Relaxed structures: BPO4

A uniaxial stress strained BPO4 along [110]. Positive strain is tensile. The atoms and the rest of the lattice relaxed, so that the only stress is the imposed one.

BPO4 (I-4), relaxed in PBE (VASP):
{"group": "I-4", "cell": {"a": 4.44, "c": 6.711}, "sites": [["B", "2d", 0, 0.5, 0.75], ["O", "8g", 0.131, 0.7415, 0.8731], ["P", "2a", 0, 0, 0]]}

BPO4 (I-4), -0.5% uniaxial strain along [110], relaxed in PBE (VASP):
{"group": "C2", "cell": {"a": 6.247, "b": 6.721, "c": 4.427, "beta": 134.87}, "sites": [["B", "2b", 0, 0.7501, 0.5], ["O", "4c", 0.1322, 0.8731, 0.8733], ["O", "4c", 0.2418, 0.6268, 0.6097], ["P", "2a", 0, 0.0001, 0]]}

BPO4 (I-4), -0.5% uniaxial strain along [110], relaxed in r2SCAN (our DFT code):
{"group": "C2", "cell": {"a": 6.123, "b": 6.67, "c": 4.339, "beta": 134.88}, "sites": [["B", "2b", 0, 0.7499, 0.5], ["O", "4c", 0.1399, 0.8731, 0.3981], ["O", "4c", 0.2409, 0.6269, 0.8808], ["P", "2a", 0, 0.9999, 0]]}

BPO4 (I-4), -1% uniaxial strain along [110], relaxed in PBE (VASP):
{"group": "C2", "cell": {"a": 6.216, "b": 6.732, "c": 4.415, "beta": 134.75}, "sites": [["B", "2b", 0, 0.7502, 0.5], ["O", "4c", 0.1334, 0.873, 0.8741], ["O", "4c", 0.2422, 0.6268, 0.6088], ["P", "2a", 0, 0.0002, 0]]}

BPO4 (I-4), -1% uniaxial strain along [110], relaxed in r2SCAN (our DFT code):
{"group": "C2", "cell": {"a": 6.092, "b": 6.682, "c": 4.327, "beta": 134.75}, "sites": [["B", "2b", 0, 0.7498, 0.5], ["O", "4c", 0.141, 0.8732, 0.3989], ["O", "4c", 0.2405, 0.627, 0.8816], ["P", "2a", 0, 0.9998, 0]]}

BPO4 (I-4), -1.5% uniaxial strain along [110], relaxed in PBE (VASP):
{"group": "C2", "cell": {"a": 6.184, "b": 6.743, "c": 4.402, "beta": 134.62}, "sites": [["B", "2b", 0, 0.7503, 0.5], ["O", "4c", 0.1347, 0.873, 0.8748], ["O", "4c", 0.2425, 0.6267, 0.608], ["P", "2a", 0, 0.0003, 0]]}

BPO4 (I-4), -1.5% uniaxial strain along [110], relaxed in r2SCAN (our DFT code):
{"group": "C2", "cell": {"a": 6.062, "b": 6.693, "c": 4.314, "beta": 134.63}, "sites": [["B", "2b", 0, 0.7497, 0.5], ["O", "4c", 0.1421, 0.8732, 0.3997], ["O", "4c", 0.24, 0.6271, 0.8823], ["P", "2a", 0, 0.9997, 0]]}

BPO4 (I-4), -1.5% uniaxial strain along [110], other dimensions held, relaxed in PBE (VASP):
{"group": "C2", "cell": {"a": 6.184, "b": 6.711, "c": 4.406, "beta": 134.57}, "sites": [["B", "2b", 0, 0.7497, 0.5], ["O", "4c", 0.1349, 0.8733, 0.3923], ["O", "4c", 0.2399, 0.627, 0.875], ["P", "2a", 0, 0.9997, 0]]}

BPO4 (I-4), -1.5% uniaxial strain along [110], other dimensions held, relaxed in r2SCAN (our DFT code):
{"group": "C2", "cell": {"a": 6.062, "b": 6.659, "c": 4.319, "beta": 134.57}, "sites": [["B", "2b", 0, 0.7497, 0.5], ["O", "4c", 0.1425, 0.8733, 0.3999], ["O", "4c", 0.2398, 0.6271, 0.8824], ["P", "2a", 0, 0.9996, 0]]}
